Relaxed structures: Ti3Ta2NbMn3Ru3

In Ti3Ta2NbMn3Ru3, every Mn atom was replaced by V, Fe or Cu. Each began in the structure of Ti3Ta2NbMn3Ru3, and the atoms and the lattice relaxed within its symmetry.

Ti3Ta2NbMn3Ru3 (Cmm2), relaxed in vdW-DF3-opt1 (Quantum ESPRESSO):
{"group": "Cmm2", "cell": {"a": 4.301, "b": 12.915, "c": 6.097}, "sites": [["Mn", "2b", 0, 0.5, 0.2393], ["Mn", "4e", 0, 0.1667, 0.2396], ["Nb", "2a", 0, 0, 0.4791], ["Ru", "2b", 0, 0.5, 0.748], ["Ru", "4e", 0, 0.1668, 0.7481], ["Ta", "4e", 0, 0.3331, 0.4812], ["Ti", "2a", 0, 0, 0.9996], ["Ti", "4e", 0, 0.3334, 0.0008]]}

Ti3Ta2NbMn3Ru3 (Cmm2), relaxed in r2SCAN+rVV10 (our DFT code):
{"group": "Cmm2", "cell": {"a": 4.317, "b": 12.95, "c": 6.107}, "sites": [["Mn", "2b", 0, 0.5, 0.2405], ["Mn", "4e", 0, 0.1668, 0.2408], ["Nb", "2a", 0, 0, 0.4798], ["Ru", "2b", 0, 0.5, 0.7465], ["Ru", "4e", 0, 0.1668, 0.7465], ["Ta", "4e", 0, 0.333, 0.4818], ["Ti", "2a", 0, 0, 0.9993], ["Ti", "4e", 0, 0.3334, 0.0006]]}

Ti3Ta2NbV3Ru3 (Cmm2), relaxed in PBEsol (our DFT code):
{"group": "Cmm2", "cell": {"a": 4.345, "b": 13.043, "c": 6.282}, "sites": [["Nb", "2a", 0, 0, 0.4905], ["Ru", "2b", 0, 0.5, 0.7452], ["Ru", "4e", 0, 0.1667, 0.7458], ["Ta", "4e", 0, 0.3329, 0.4936], ["Ti", "2a", 0, 0, 0.991], ["Ti", "4e", 0, 0.3333, 0.9926], ["V", "2b", 0, 0.5, 0.238], ["V", "4e", 0, 0.1662, 0.2384]]}

Ti3Ta2NbV3Ru3 (Cmm2), relaxed in r2SCAN+rVV10 (our DFT code):
{"group": "Cmm2", "cell": {"a": 4.361, "b": 13.085, "c": 6.324}, "sites": [["Nb", "2a", 0, 0, 0.5086], ["Ru", "2b", 0, 0.5, 0.2554], ["Ru", "4e", 0, 0.1668, 0.2549], ["Ta", "4e", 0, 0.3328, 0.5055], ["Ti", "2a", 0, 0, 0.0098], ["Ti", "4e", 0, 0.3333, 0.0082], ["V", "2b", 0, 0.5, 0.7614], ["V", "4e", 0, 0.1663, 0.761]]}

Ti3Ta2NbFe3Ru3 (Cmm2), spin-polarized, relaxed in PBEsol (our DFT code):
{"group": "Cmm2", "cell": {"a": 4.301, "b": 12.911, "c": 6.072}, "sites": [["Fe", "2b", 0, 0.5, 0.2363], ["Fe", "4e", 0, 0.1676, 0.2372], ["Nb", "2a", 0, 0, 0.4809], ["Ru", "2b", 0, 0.5, 0.7496], ["Ru", "4e", 0, 0.1669, 0.749], ["Ta", "4e", 0, 0.3334, 0.4824], ["Ti", "2a", 0, 0, 0.0002], ["Ti", "4e", 0, 0.3336, 0.0006]]}

Ti3Ta2NbFe3Ru3 (Cmm2), spin-polarized, relaxed in r2SCAN+rVV10 (our DFT code):
{"group": "Cmm2", "cell": {"a": 4.335, "b": 13.005, "c": 6.117}, "sites": [["Fe", "2b", 0, 0.5, 0.238], ["Fe", "4e", 0, 0.1673, 0.2388], ["Nb", "2a", 0, 0, 0.482], ["Ru", "2b", 0, 0.5, 0.7471], ["Ru", "4e", 0, 0.1669, 0.7469], ["Ta", "4e", 0, 0.3331, 0.4839], ["Ti", "2a", 0, 0, 0.9992], ["Ti", "4e", 0, 0.3335, 0]]}

Ti3Ta2NbCu3Ru3 (Cmm2), relaxed in PBEsol (our DFT code):
{"group": "Cmm2", "cell": {"a": 4.297, "b": 12.887, "c": 6.299}, "sites": [["Cu", "2b", 0, 0.5, 0.2197], ["Cu", "4e", 0, 0.1707, 0.2236], ["Nb", "2a", 0, 0, 0.4901], ["Ru", "2b", 0, 0.5, 0.759], ["Ru", "4e", 0, 0.1669, 0.757], ["Ta", "4e", 0, 0.3348, 0.4953], ["Ti", "2a", 0, 0, 0.9965], ["Ti", "4e", 0, 0.3341, 0.9941]]}

Ti3Ta2NbCu3Ru3 (Cmm2), relaxed in vdW-DF3-opt1 (Quantum ESPRESSO):
{"group": "Cmm2", "cell": {"a": 4.3, "b": 12.899, "c": 6.311}, "sites": [["Cu", "2b", 0, 0.5, 0.2192], ["Cu", "4e", 0, 0.1708, 0.2229], ["Nb", "2a", 0, 0, 0.4895], ["Ru", "2b", 0, 0.5, 0.7598], ["Ru", "4e", 0, 0.1669, 0.7579], ["Ta", "4e", 0, 0.3348, 0.495], ["Ti", "2a", 0, 0, 0.9968], ["Ti", "4e", 0, 0.3341, 0.9943]]}

Ti3Ta2NbCu3Ru3 (Cmm2), relaxed in r2SCAN+rVV10 (our DFT code):
{"group": "Cmm2", "cell": {"a": 4.313, "b": 12.939, "c": 6.306}, "sites": [["Cu", "2b", 0, 0.5, 0.2196], ["Cu", "4e", 0, 0.1715, 0.2245], ["Nb", "2a", 0, 0, 0.4889], ["Ru", "2b", 0, 0.5, 0.7587], ["Ru", "4e", 0, 0.167, 0.7561], ["Ta", "4e", 0, 0.3351, 0.4951], ["Ti", "2a", 0, 0, 0.9972], ["Ti", "4e", 0, 0.3342, 0.9948]]}

Ti3Ta2NbCu3Ru3 (Cmm2), relaxed in HSE06 (our DFT code):
{"group": "Cmm2", "cell": {"a": 4.312, "b": 12.94, "c": 6.348}, "sites": [["Cu", "2b", 0, 0.5, 0.2203], ["Cu", "4e", 0, 0.1704, 0.2238], ["Nb", "2a", 0, 0, 0.4911], ["Ru", "2b", 0, 0.5, 0.7588], ["Ru", "4e", 0, 0.167, 0.7566], ["Ta", "4e", 0, 0.3348, 0.4964], ["Ti", "2a", 0, 0, 0.9947], ["Ti", "4e", 0, 0.334, 0.9935]]}
